Cu6STe5 (Pmm2)

The starting structure is that of CuTe (Pmmn), with 1/6 of the Te replaced by S in one ordered arrangement.

Structure relaxed by PBE+D3(BJ) in a DFT program.

Computing times, on virtual CPUs of a shared Intel Xeon (Granite Rapids) server
Method | k-points | One run
PBE+D3(BJ) | 10×9×2 | 5.1 min on 2 CPUs
r2SCAN | 10×9×2 | 2.8 min on 2 CPUs
One run is the wall time to compute the 12-atom cell from scratch, at fixed geometry with those k-points, plus any analysis of its bands, orbitals and charges, which differs between methods.

The density of states is a broadened average over interpolated bands, and can be 20% or more from the value at the Fermi level itself. The formation energy's elemental references include the S8 molecule.

Property | PBE+D3(BJ)
Formation energy (eV/atom) | −0.019
Volume per atom (Å³) | 20.43
Density of states within 0.4 eV of E_F (states/eV per atom) | 0.48

It has no band gap in PBE+D3(BJ), and the states at the Fermi level are mainly Te p and Cu d.

{"space_group": "Pmm2 (No. 25)", "abc_angstrom": [3.267, 3.911, 19.192], "angles": [90, 90, 90], "sites": [["S", "1a", 0, 0, 0.0763], ["Cu", "1b", 0, 0.5, 0.1355], ["Cu", "1c", 0.5, 0, 0.1611], ["Cu", "1b", 0, 0.5, 0.4837], ["Cu", "1c", 0.5, 0, 0.5083], ["Cu", "1b", 0, 0.5, 0.8361], ["Cu", "1c", 0.5, 0, 0.8604], ["Te", "1d", 0.5, 0.5, 0.2507], ["Te", "1a", 0, 0, 0.3956], ["Te", "1d", 0.5, 0.5, 0.5964], ["Te", "1a", 0, 0, 0.7476], ["Te", "1d", 0.5, 0.5, 0.9483]]}